Orthorhombic SrMn2Nb2O9 from first principles

The starting structure is that of BaBi2Nb2O9 (Cmc21), with Bi replaced by Mn, and Ba replaced by Sr.

VASP relaxed the atoms and the lattice in PBE+U, with PBE PAW potentials (O, Mn_pv, Sr_sv, Nb_pv), a 520 eV cutoff, Gaussian smearing of 0.05 eV, U = 3.9 eV on Mn d and 4×4×4 k-points along the computed cell's own vectors. r2SCAN was run once at that geometry, with no U, from the same starting spins. The spins are collinear and spin–orbit coupling is left out, so no moment has an orbital part. An atom's moment is the part within a sphere round it, so the atoms' moments needn't add up to the cell's. In a test, such moments on V to Ni lay typically 0.2 to 0.4 μB from measured ordered moments. In a test, a search of spin orders like the one below ended with antiparallel spins for three in four known antiferromagnets, and with parallel ones for seven in eight ferromagnets.

Computing times, on virtual CPUs of a shared server
Method | k-points | Work | Runs | Total CPU time
PBE+U (VASP) | 4×4×4 | 1 cell of 28 atoms, relaxed | 8 | 7.6 h
r2SCAN (VASP) | 4×4×4 | 1 cell of 28 atoms, fixed geometry | 1 | 2.1 h
A total includes any relaxation, mostly from another method's geometry, and further runs for band edges, spin states, other properties or references, whose cells and meshes can differ.

The atoms moved far, or the cell changed much in shape, as it relaxed. So its bonds may not be those of the starting structure. In a metal, r2SCAN tends to overstate moments. The PBE+U formation energy is against the pure elements, each relaxed by the same method but with no U on Mn. It includes the fitted corrections of Wang et al. (2021) that the Materials Project uses: −0.687 eV for each O and −1.668 eV for each Mn. In a test on known compounds, such values lay typically 0.05 eV per atom from measured enthalpies, and over 0.18 in one case of ten. It doesn't show whether the crystal is stable against other compounds.

Net spin moment of the 28-atom cell: PBE+U gives 16.00 μB, r2SCAN gives 16.01 μB
Formation energy: PBE+U gives −2.694 eV/atom
Volume: PBE+U gives 13.45 Å³ per atom

In PBE+U the state given has parallel spins, and no gap or one of under 0.1 eV. Its spins started with sizes of 5 μB on Mn and 0.6 μB on Nb. The crystal was first relaxed from a start with parallel spins, and two other patterns of signs were then tried at that geometry. The first state is the one given. The nearest other had antiparallel spins that cancel, and lay 42 meV per atom of Mn above it. An order that wasn't tried may lie lower. The relaxation kept the symmetry of the atoms and their starting spins. Any distortions of under 0.02 Å were then averaged out.

The crystal is orthorhombic, Cmc21 (No. 36), with a = 24.087 Å, b = 5.645 Å, c = 5.541 Å. These and the sites are of the conventional cell, and the computed one has 28 atoms.

Element | Site | Position | Spin moment in PBE+U (μB) | Spin moment in r2SCAN (μB)
O | 8b | 0.2438, 0.3327, 0.3059 | −0.07 | 0.01
O | 8b | 0.0660, 0.4849, 0.1910 | 0.00 | 0.00
O | 8b | 0.3385, 0.1099, 0.4273 | −0.05 | −0.02
O | 8b | 0.0929, 0.0188, 0.6619 | 0.00 | 0.00
O | 4a | 0, 0.1901, 0.9245 | 0.00 | 0.00
Mn | 8b | 0.2881, 0.1166, 0.1302 | 3.95 | 3.80
Sr | 4a | 0, 0.2473, 0.4533 | 0.00 | 0.00
Nb | 8b | 0.4123, 0.2459, 0.4508 | 0.02 | 0.03